Computed properties of Ag2Si2O5 (P2)

This crystal was built from Li2Si2O5 (Ccc2) by replacing Li by Ag.

Method
The geometry is from PBE (VASP, 520 eV cutoff) under symmetry constraints. Single-point runs followed with the hybrid HSE06@PBE (GPAW). Values from the machine-learned potential SevenNet-0+D3(BJ) follow a separate relaxation.

Computing times, on virtual CPUs of a shared server
Method | k-points | One run
PBE (VASP) | 4×4×5 | not given
r2SCAN (VASP) | 4×4×5 | not given
HSE06@PBE (GPAW) | 2×2×3 | 4.6 min on 6 CPUs
SevenNet-0+D3(BJ) | n/a | under 1 s on 1 CPU
One run is the wall time to compute the 18-atom cell from scratch, at fixed geometry with those k-points, plus any analysis of its bands, orbitals and charges, which differs between methods.

A machine-learned potential finds that this structure, once disturbed, distorts and gains at least 42 meV per atom. The relaxed crystal lies within 0.1 Å of the higher symmetry Ccc2. In a test of crystals so near a higher symmetry, about one in twenty had stopped over 1 meV per atom short of its minimum. The HSE06@PBE k-mesh misses a band edge, which was reached by a step of 0.08 eV along the PBE bands.

Structure
data_Ag2Si2O5
_symmetry_space_group_name_H-M 'P2'
_symmetry_Int_Tables_number 3
_cell_length_a 6.631
_cell_length_b 4.98
_cell_length_c 8.852
_cell_angle_alpha 90
_cell_angle_beta 111.99
_cell_angle_gamma 90
loop_
_atom_site_label
_atom_site_fract_x
_atom_site_fract_y
_atom_site_fract_z
Ag1 0.2166 0.425 0.1224
Ag2 0.0922 0.9251 0.8764
O1 0.1217 0.4632 0.8258
O2 0.2961 0.9632 0.1741
O3 0 0.4613 0.5
O4 0.5 0.9613 0.5
O5 0.2751 0.0891 0.6825
O6 0.5926 0.5891 0.3175
Si1 0.5206 0.9057 0.3251
Si2 0.1955 0.4057 0.6749

Properties
Property | PBE | HSE06@PBE | SevenNet-0+D3(BJ)
Band gap (eV) | 1.12 | 2.74 | n/a
Formation energy (eV/atom) | −1.825 | n/a | −1.854
Volume per atom (Å³) | 15.06 | n/a | 14.61
Harmonic-mean electron mass (m_e) | 0.563 | n/a | n/a

In PBE the gap is indirect; the valence edge is mainly Ag d and O p; the conduction edge is mainly Ag s and O s.

Stability
At 0 K, SevenNet-0+D3(BJ) finds a vibration that is very soft or unstable.